MgPt3O8 (R-3m)

The starting structure is a calculated one from the Alexandria database (agm006021736).

How was it computed?
r2SCAN+D3(BJ): meta-GGA DFT (our DFT code), gave the structure
HSE06+D3(BJ): hybrid DFT (our DFT code), relaxed for itself
rVV10: plane-wave DFT (our DFT code), relaxed for itself

Computing times, on virtual CPUs of a shared AMD EPYC server
Method | k-points | One run
r2SCAN+D3(BJ) (our DFT code) | 6×6×6 | 42 s on 1 CPU
r2SCAN+D3(BJ) (VASP) | 6×6×6 | not given
rVV10 (our DFT code) | 6×6×6 | 26 s on 1 CPU
r2SCAN+D3(BJ)-ATM (our DFT code) | 6×6×6 | 30 s on 1 CPU
M06-SX (VASP) | 3×3×3 | not given
HSE06+D3(BJ) (our DFT code) | 6×6×6 | 48 s on 4 CPUs
One run is the wall time to compute the 12-atom cell from scratch, at fixed geometry with those k-points, plus any analysis of its bands, orbitals and charges, which differs between methods.

HSE06+D3(BJ) (our DFT code): In tests on layered crystals, this functional made a layer's own lattice about 1% too small, and put the layers about 3% too close.

Where are the atoms?
data_MgPt3O8
_symmetry_space_group_name_H-M 'R-3m'
_symmetry_Int_Tables_number 166
_cell_length_a 6.173
_cell_length_b 6.173
_cell_length_c 12.744
_cell_angle_alpha 90
_cell_angle_beta 90
_cell_angle_gamma 120
loop_
_atom_site_label
_atom_site_fract_x
_atom_site_fract_y
_atom_site_fract_z
O1 0 0 0.2564
O2 0.1757 0.3514 0.0736
Mg1 0 0 0
Pt1 0 0.5 0

What is known of its stability?
At 0 K, r2SCAN+D3(BJ) finds no imaginary vibration at the zone centre.

What does the calculation predict?
Property | Method and value
Formation energy (eV/atom) | r2SCAN+D3(BJ) gives −0.837, HSE06+D3(BJ) gives −0.570, rVV10 gives −0.893
Volume per atom (Å³) | r2SCAN+D3(BJ) gives 11.68, HSE06+D3(BJ) gives 11.39, rVV10 gives 12.15
Bulk modulus (GPa) | HSE06+D3(BJ) gives 88, rVV10 gives 75
Shear modulus (GPa) | HSE06+D3(BJ) gives 49, rVV10 gives 35

It has no band gap in r2SCAN+D3(BJ). It has none in HSE06+D3(BJ) either. BEEF-vdW in the program VASP disagrees on the volume per atom, giving 13.06 Å³.